Relaxed structures: SiO2

One point defect at a time was put into SiO2: O vacancy; Si vacancy; Li interstitial. The perfect cell has 24 atoms. Its lattice was held, and the atoms relaxed.

A neutral O vacancy in SiO2 (P41212), 24-atom cell, relaxed in r2SCAN (VASP):
23
Lattice="-4.9905 4.9905 0 -4.9905 -4.9905 0 4.9905 0 6.9325" pbc="T T T"
Si -3.648 -3.604 0.075
O -3.842 -2.049 0.464
O -4.087 3.006 0.585
O -3.828 0.488 1.159
O -4.114 -4.485 1.356
Si -3.778 -1.023 1.711
Si -4.102 3.96 1.905
O -2.354 -1.225 2.42
O -2.674 3.75 2.621
O -5.006 -1.275 2.731
Si -1.03 -1.467 3.304
Si -1.394 3.513 3.551
O -1.106 -3.002 3.844
O -1.529 2.009 4.112
O -1.155 -0.535 4.631
O -1.474 4.548 4.79
Si -1.101 -3.913 5.184
Si -1.134 0.948 5.258
O -4.584 1.076 5.741
O 0.389 1.237 5.684
O 2.871 1.602 6.337
O -2.123 1.061 6.544
Si 1.356 1.577 6.919

A neutral Si vacancy in SiO2 (P41212), 24-atom cell, spin-polarized, relaxed in r2SCAN (VASP):
{"group": "C2", "cell": {"a": 15.558, "b": 7.058, "c": 7.058, "beta": 116.98}, "sites": [["O", "4c", 0.0004, 0.3088, 0.3395], ["O", "4c", 0.0459, 0.8493, 0.8808], ["O", "4c", 0.0686, 0.5756, 0.6294], ["O", "4c", 0.085, 0.1114, 0.1732], ["O", "4c", 0.1595, 0.454, 0.2986], ["O", "4c", 0.1769, 0.8707, 0.7307], ["O", "4c", 0.1917, 0.1947, 0.5775], ["O", "4c", 0.1992, 0.6237, 0.0217], ["Si", "2a", 0, 0.9808, 0], ["Si", "4c", 0.1103, 0.2745, 0.3549], ["Si", "4c", 0.1201, 0.736, 0.8209], ["Si", "4c", 0.2472, 0.5326, 0.2555]]}

A neutral Li interstitial in SiO2 (P41212), 24-atom cell, relaxed in r2SCAN (VASP):
25
Lattice="-4.9905 4.9905 0 -4.9905 -4.9905 0 4.9905 0 6.9325" pbc="T T T"
O -3.719 -1.906 0.417
O -3.669 3.084 0.453
O -3.786 -4.368 1.328
O -3.814 0.583 1.26
Si -4.031 -0.955 1.685
Si -4.002 4.025 1.719
O -5.546 -1.164 2.198
O -0.538 -1.202 2.206
O -3.064 -1.451 2.925
O -3.041 3.777 3.006
Li -3.407 -3.478 3.358
Si -1.51 -1.492 3.459
Si -1.508 3.502 3.464
O -1.282 1.963 3.918
O -1.453 -3.056 3.97
O -1.235 -0.523 4.715
O -1.18 4.449 4.732
Si -0.985 -4.011 5.231
Si -0.998 1.007 5.2
O 0.578 1.223 5.608
O -4.44 1.194 5.668
O -1.94 1.337 6.469
O 3.05 1.303 6.49
Si 1.51 -3.445 6.922
Si 1.513 1.539 6.926

A neutral Li interstitial in SiO2 (P41212), 24-atom cell, relaxed in PBE (VASP):
25
Lattice="-5.0916 5.0916 0 -5.0916 -5.0916 0 5.0916 0 7.1106" pbc="T T T"
Si -3.598 1.538 0.017
O -3.863 -2 0.464
O -3.786 3.088 0.518
O -3.824 -4.503 1.339
O -3.827 0.537 1.294
Si -4.079 -1.005 1.739
Si -4.048 4.081 1.778
O -5.588 -1.158 2.328
O -0.485 -1.198 2.327
O -3.05 -1.521 2.94
O -3.033 3.857 3.044
Li -3.256 -3.584 3.176
Si -1.507 -1.489 3.558
Si -1.5 3.603 3.572
O -1.436 -3.071 4.078
O -1.285 2.06 4.062
O -1.325 -0.475 4.812
O -1.255 4.595 4.844
Si -1.064 1.058 5.341
Si -1.064 -4.059 5.367
O -4.618 1.209 5.864
O 0.486 1.21 5.869
O -2.074 1.381 6.581
O 3.029 1.358 6.607
Si 1.482 -3.539 7.095
